Relaxed structures from a DFT study of O on Se's site in ZnSe (F-43m)

They can include metastable forms and reference structures, such as a clean host or a free molecule. Learned potentials proposed many of the starting structures, and made any amorphous part.

A periodic cell (OSe26Zn27), relaxed in DD-RSH-CAM:
54
Lattice="-8.4998 0 8.4998 0 8.4998 8.4998 -8.4998 8.4998 0" pbc="T T T"
Zn -8.502 5.688 2.836
Zn -11.311 8.502 2.836
Se -4.247 4.251 4.247
Se -7.054 7.141 4.188
Se -9.854 9.944 4.191
Zn -8.501 8.501 5.645
Zn -8.501 2.842 5.687
Zn -2.833 2.832 5.666
Zn -11.331 5.671 5.666
Zn -5.671 5.674 5.664
Zn -14.16 8.499 5.683
Se -7.052 4.187 7.144
Se -9.909 7.081 7.085
Se -4.248 7.085 7.083
Se -12.807 9.939 7.143
Se -7.081 9.916 7.073
Se -9.911 12.749 7.081
Zn -11.308 2.841 8.496
Zn -8.5 5.647 8.496
Zn -14.159 5.688 8.494
Zn -2.829 5.674 8.504
Zn -11.349 8.499 8.495
Zn -5.672 8.511 8.505
Zn -8.493 11.333 8.504
Zn -16.777 8.723 8.72
Zn -14.378 11.12 8.714
Se -9.851 4.186 9.947
Se -12.81 7.144 9.941
Se -7.081 7.072 9.916
O -15.578 9.91 9.914
Se -9.922 9.914 9.916
Se -4.239 9.915 9.916
Se -12.806 12.689 9.888
Se -7.079 12.757 9.916
Se -9.853 15.641 9.891
Zn -14.384 8.723 11.112
Zn -16.781 11.118 11.116
Zn -11.332 5.675 11.322
Zn -8.491 8.51 11.326
Zn -11.351 11.341 11.335
Zn -5.67 11.332 11.328
Zn -14.163 14.147 11.335
Se -9.913 7.084 12.748
Se -12.808 9.888 12.687
Se -15.612 12.687 12.689
Se -9.913 12.745 12.748
Se -12.748 15.581 12.745
Se -7.08 9.914 12.759
Zn -14.161 11.341 14.143
Zn -8.489 5.676 14.166
Zn -11.33 8.513 14.165
Se -9.85 9.888 15.645
Se -12.747 12.743 15.584
Se -15.605 15.644 15.646

A periodic cell (OSe26Zn27, charge -1, net moment 1 μB), relaxed in DD-RSH-CAM:
54
Lattice="-8.4998 0 8.4998 0 8.4998 8.4998 -8.4998 8.4998 0" pbc="T T T"
Zn -5.667 2.839 2.829
Zn -8.51 5.695 2.834
Zn -11.311 8.499 2.837
Se -4.247 4.253 4.247
Se -7.063 7.133 4.196
Se -9.867 9.94 4.193
Zn -8.512 8.5 5.636
Zn -8.501 2.842 5.697
Zn -5.695 5.671 5.66
Zn -14.158 8.499 5.685
Zn -11.334 11.304 5.661
Se -7.046 4.19 7.137
Se -9.912 7.073 7.081
Se -4.249 7.081 7.077
Se -12.801 9.94 7.129
Se -7.085 9.917 7.071
Se -9.921 12.753 7.074
Zn -11.298 2.842 8.494
Zn -8.503 5.63 8.494
Zn -14.161 5.696 8.486
Zn -11.358 8.499 8.483
Zn -5.67 8.505 8.495
Zn -8.505 11.34 8.491
Zn -11.334 14.17 8.524
Zn -16.749 8.736 8.747
Zn -14.414 11.061 8.746
Se -12.799 7.134 9.933
Se -7.083 7.073 9.911
O -15.58 9.885 9.915
Se -9.924 9.916 9.91
Se -4.245 9.916 9.912
Se -12.81 12.69 9.873
Se -7.084 12.755 9.911
Se -9.869 15.635 9.889
Se -9.858 4.188 9.951
Zn -14.416 8.736 11.078
Zn -16.749 11.061 11.08
Zn -11.335 5.672 11.299
Zn -8.5 8.505 11.325
Zn -11.369 11.344 11.327
Zn -14.166 14.131 11.328
Se -9.919 7.082 12.746
Se -12.803 9.885 12.69
Se -15.62 12.69 12.686
Se -9.916 12.739 12.745
Se -12.754 15.574 12.741
Se -7.083 9.915 12.751
Zn -14.167 11.343 14.125
Zn -11.335 8.527 14.16
Zn -16.972 14.17 14.16
Zn -11.335 14.166 14.161
Se -9.863 9.883 15.632
Se -12.75 12.739 15.579
Se -15.606 15.634 15.626

A periodic cell (OSe26Zn27, charge -2), relaxed in DD-RSH-CAM:
54
Lattice="-8.4998 0 8.4998 0 8.4998 8.4998 -8.4998 8.4998 0" pbc="T T T"
Zn -5.658 2.852 2.838
Zn -8.512 5.714 2.84
Zn -11.298 8.504 2.847
Se -7.059 7.132 4.211
Se -9.871 9.95 4.203
Se -4.241 4.263 4.256
Zn -8.515 8.505 5.63
Zn -8.498 2.851 5.718
Zn -11.33 5.669 5.664
Zn -5.707 5.677 5.665
Zn -14.151 8.504 5.697
Zn -11.33 11.291 5.666
Se -7.032 4.199 7.138
Se -9.908 7.074 7.089
Se -4.244 7.086 7.081
Se -12.793 9.948 7.125
Se -7.084 9.922 7.073
Se -9.92 12.765 7.074
Zn -11.279 2.852 8.499
Zn -8.499 5.615 8.497
Zn -14.156 5.712 8.486
Zn -11.365 8.506 8.482
Zn -5.664 8.508 8.496
Zn -8.507 11.353 8.489
Zn -11.329 14.175 8.546
Zn -16.721 8.75 8.776
Zn -14.427 11.03 8.772
Se -12.785 7.133 9.936
Se -7.081 7.074 9.914
O -15.572 9.879 9.922
Se -9.921 9.922 9.914
Se -4.238 9.922 9.916
Se -12.805 12.7 9.869
Se -7.082 12.763 9.916
Se -9.875 15.637 9.891
Se -9.858 4.198 9.965
Zn -14.428 8.747 11.065
Zn -16.725 11.03 11.067
Zn -11.332 5.677 11.287
Zn -8.499 8.507 11.332
Zn -11.381 11.353 11.329
Zn -14.164 14.119 11.333
Se -12.789 9.889 12.706
Se -15.626 12.7 12.693
Se -9.911 12.74 12.748
Se -12.753 15.574 12.744
Se -9.917 7.086 12.752
Se -7.08 9.924 12.757
Zn -14.166 11.353 14.115
Zn -11.331 8.543 14.166
Zn -16.95 14.176 14.166
Se -9.87 9.884 15.627
Se -12.747 12.742 15.583
Se -15.603 15.636 15.621
